Relaxed structures: CsNaC2

In CsNaC2, one C atom in 16 (5-fold site) was replaced by N or Si. All runs used one cell of 32 atoms, in which the atoms and the lattice relaxed.

CsNaC2 (Pbcm), relaxed in r2SCAN:
{"group": "Pbcm", "cell": {"a": 8.32, "b": 6.895, "c": 6.52}, "sites": [["C", "4d", 0.2479, 0.5614, 0.75], ["C", "4d", 0.373, 0.0409, 0.25], ["Cs", "4d", 0.1557, 0.0414, 0.75], ["Na", "4c", 0.4603, 0.75, 0]]}

CsNaC2 (Pbcm), relaxed in PBEsol:
{"group": "Pbcm", "cell": {"a": 8.24, "b": 6.829, "c": 6.445}, "sites": [["C", "4d", 0.243, 0.5628, 0.25], ["C", "4d", 0.3692, 0.0425, 0.75], ["Cs", "4d", 0.1545, 0.0395, 0.25], ["Na", "4c", 0.4612, 0.75, 0]]}

CsNaC2 (Pbcm), relaxed in r2SCAN+D3(BJ):
{"group": "Pbcm", "cell": {"a": 8.26, "b": 6.854, "c": 6.464}, "sites": [["C", "4d", 0.2471, 0.5625, 0.25], ["C", "4d", 0.3726, 0.041, 0.75], ["Cs", "4d", 0.1551, 0.0425, 0.25], ["Na", "4c", 0.4599, 0.75, 0]]}

N substituting for C (5-fold site) in CsNaC2 (Pbcm), 1 in 16, spin-polarized, relaxed in r2SCAN:
32
Lattice="-0.0102 6.9905 6.5332 0.0102 -6.9905 6.5332 8.1354 -0.0112 6.5332" pbc="T T T"
C 5.097 0.289 4.826
Cs 1.309 -0.279 4.87
C 2.029 2.978 4.906
Na 4.408 -1.759 6.534
Na 3.749 1.72 6.527
N 2.076 -6.337 8.167
C 5.115 -3.848 8.167
Cs 1.275 -3.207 8.167
C 6.093 -3.058 8.167
C 3.062 -0.315 8.167
Cs 6.936 0.273 8.167
C 2.057 0.441 8.167
C 5.101 3.193 8.167
Cs 1.3 3.71 8.167
Na 3.731 -5.199 9.832
Na 4.408 -1.759 9.799
Na 3.749 1.72 9.806
Na 4.369 5.206 9.838
Cs 6.907 -3.787 11.42
C 3 -3.199 11.418
C 6.105 -0.454 11.394
C 2.029 2.978 11.427
Cs 6.897 3.203 11.446
C 2.99 3.791 11.449
Cs 1.309 -0.279 11.463
C 5.097 0.289 11.507
C 6.095 6.536 11.472
Na 4.379 -1.784 13.028
Na 3.721 1.792 13.034
C 6.072 -2.987 14.7
C 2.766 -0.332 14.7
Cs 6.931 0.285 14.7

N substituting for C (5-fold site) in CsNaC2 (Pbcm), 1 in 16, spin-polarized, relaxed in r2SCAN+D3(BJ):
32
Lattice="-0.0091 6.9321 6.4734 0.0091 -6.9321 6.4734 8.0942 -0.0099 6.4734" pbc="T T T"
Cs 1.296 -0.285 4.825
C 5.075 0.286 4.787
C 2.009 2.952 4.861
Na 4.388 -1.744 6.474
Na 3.728 1.708 6.468
N 2.052 -6.284 8.092
C 5.092 -3.815 8.092
Cs 1.259 -3.173 8.092
C 6.07 -3.027 8.092
C 3.039 -0.312 8.092
Cs 6.911 0.283 8.092
C 2.037 0.447 8.092
C 5.08 3.166 8.092
Cs 1.282 3.691 8.092
Na 3.707 -5.159 9.74
Na 4.388 -1.744 9.71
Na 3.728 1.708 9.716
Na 4.352 5.166 9.744
Cs 6.876 -3.765 11.318
C 2.982 -3.172 11.316
C 6.085 -0.454 11.293
C 2.009 2.952 11.323
Cs 6.867 3.167 11.339
C 2.973 3.76 11.341
Cs 1.296 -0.285 11.359
C 5.075 0.286 11.397
C 6.076 6.478 11.364
Na 4.361 -1.766 12.913
Na 3.698 1.773 12.917
C 6.053 -2.96 14.565
C 2.761 -0.325 14.565
Cs 6.903 0.291 14.565

Si substituting for C (5-fold site) in CsNaC2 (Pbcm), 1 in 16, relaxed in r2SCAN:
32
Lattice="0.0449 6.9173 6.6228 -0.0449 -6.9173 6.6228 8.528 0.0543 6.6228" pbc="T T T"
C 2.154 3.046 4.964
C 5.412 0.346 5.059
Cs 1.248 -0.281 5.176
Na 4.566 -1.705 6.589
Na 3.949 1.807 6.606
Si 1.904 -6.688 8.279
C 5.265 -3.575 8.279
C 6.439 -3.123 8.279
Cs 1.371 -3.049 8.279
C 3.267 -0.199 8.279
Cs 6.831 0.272 8.279
C 2.146 0.369 8.279
C 5.305 3.267 8.279
Cs 1.299 3.557 8.279
Na 4.053 -5.097 9.995
Na 4.566 -1.705 9.968
Na 3.949 1.807 9.951
Na 4.607 5.236 9.954
Cs 1.248 -0.281 11.381
C 5.412 0.346 11.499
Cs 7.266 3.215 11.534
C 6.427 6.476 11.542
Cs 7.221 -3.702 11.646
C 3.127 -3.133 11.567
C 6.382 -0.441 11.638
C 2.154 3.046 11.593
C 3.172 3.784 11.613
Na 4.562 -1.681 13.226
Na 4.098 1.82 13.184
C 6.387 -3.091 14.901
C 3.606 -0.056 14.901
Cs 7.052 0.281 14.901

Si substituting for C (5-fold site) in CsNaC2 (Pbcm), 1 in 16, relaxed in PBEsol:
32
Lattice="0.043 6.8288 6.5433 -0.043 -6.8288 6.5433 8.4581 0.0517 6.5433" pbc="T T T"
C 2.087 2.994 4.9
C 5.403 0.351 5.006
Cs 1.221 -0.26 5.106
Na 4.511 -1.68 6.507
Na 3.925 1.785 6.527
Si 1.863 -6.607 8.179
C 5.246 -3.526 8.179
C 6.432 -3.085 8.179
Cs 1.346 -3.026 8.179
C 3.213 -0.195 8.179
Cs 6.788 0.254 8.179
C 2.074 0.355 8.179
C 5.297 3.214 8.179
Cs 1.274 3.506 8.179
Na 3.925 1.785 9.832
Na 4.563 5.165 9.839
Na 4.028 -5.032 9.875
Na 4.511 -1.68 9.851
Cs 1.221 -0.26 11.253
C 3.062 -3.084 11.43
C 5.403 0.351 11.352
Cs 7.223 3.187 11.397
C 6.418 6.386 11.396
Cs 7.18 -3.642 11.504
C 6.375 -0.442 11.506
C 2.087 2.994 11.458
C 3.105 3.745 11.471
Na 4.071 1.797 13.027
Na 4.52 -1.664 13.063
C 6.39 -3.057 14.723
C 3.572 -0.059 14.723
Cs 6.996 0.256 14.723

Si substituting for C (5-fold site) in CsNaC2 (Pbcm), 1 in 16, relaxed in r2SCAN+D3(BJ):
32
Lattice="0.0461 6.8673 6.5673 -0.0461 -6.8673 6.5673 8.4669 0.0558 6.5673" pbc="T T T"
C 2.13 3.019 4.918
C 5.374 0.34 5.014
Cs 1.23 -0.287 5.128
Na 4.535 -1.691 6.533
Na 3.915 1.793 6.551
Si 1.879 -6.62 8.209
C 5.231 -3.552 8.209
C 6.4 -3.089 8.209
Cs 1.341 -3.016 8.209
C 3.239 -0.197 8.209
Cs 6.787 0.274 8.209
C 2.12 0.375 8.209
C 5.271 3.241 8.209
Cs 1.291 3.549 8.209
Na 4.02 -5.059 9.912
Na 4.535 -1.691 9.885
Na 3.915 1.793 9.868
Na 4.583 5.199 9.871
Cs 1.23 -0.287 11.291
C 5.374 0.34 11.404
Cs 7.225 3.181 11.441
C 6.396 6.426 11.446
Cs 7.179 -3.686 11.544
C 3.1 -3.108 11.473
C 6.35 -0.441 11.539
C 2.13 3.019 11.5
C 3.146 3.759 11.512
Na 4.537 -1.668 13.114
Na 4.066 1.808 13.074
C 6.348 -3.06 14.776
C 3.576 -0.059 14.776
Cs 7.021 0.291 14.776
